Crystal record: AuBiO2 (C2/m)

This crystal was derived from CuBiO2 (C2/m) by replacing Cu by Au.

The geometry is from HSE06 (420 eV cutoff) under symmetry constraints. Values from r2SCAN and the machine-learned potential MACE-MPA-0 follow a separate relaxation.

Computing times, on virtual CPUs of a shared AMD EPYC server
Method | k-points | One run
HSE06 | 8×8×4 | 53 s on 6 CPUs
r2SCAN | 8×8×4 | 87 s on 1 CPU
r2SCAN+D4 | 8×8×4 | 35 s on 1 CPU
revPBE0 | 4×4×2 | 51 s on 1 CPU
MACE-MPA-0 | n/a | under 1 s on 1 CPU
One run is the wall time to compute the 8-atom cell from scratch, at fixed geometry with those k-points, plus any analysis of its bands, orbitals and charges, which differs between methods.

Spin-orbit coupling is left out of the properties listed below, though the crystal holds Bi.

The crystal is monoclinic (C2/m). Its primitive cell in POSCAR format:
AuBiO2
1.0
6.08 -1.8011 0.0243
6.08 1.8011 0.0243
-1.1625 0 6.7508
O Au Bi
4 2 2
Direct
0.1614 0.1614 0.1302
0.8386 0.8386 0.8698
0.3348 0.3348 0.4919
0.6652 0.6652 0.5081
0 0 0
0.5 0.5 0.5
0.2445 0.2445 0.7344
0.7555 0.7555 0.2656

Bi has 5 O at 2.14 to 2.47 Å.

Property | Method and value
Band gap (eV) | HSE06 gives 2.09, r2SCAN gives 1.37
Formation energy (eV/atom) | HSE06 gives −0.647, r2SCAN gives −0.778, MACE-MPA-0 gives −0.838
Volume per atom (Å³) | HSE06 gives 18.49, r2SCAN gives 18.14, MACE-MPA-0 gives 18.55
Bulk modulus (GPa) | MACE-MPA-0 gives 59
Harmonic-mean electron mass (m_e) | r2SCAN gives 0.327
Shear modulus (GPa) | MACE-MPA-0 gives 16

In HSE06 the gap is indirect. revPBE0 typically makes a semiconductor's gap 0.6 eV too wide. The hybrid revPBE0 in a DFT program disagrees on the band gap, giving 2.84 eV. PBEsol in a DFT program disagrees on the band gap, giving 0.77 eV.

At 0 K, PBEsol in a DFT program finds a vibration that is very soft or unstable.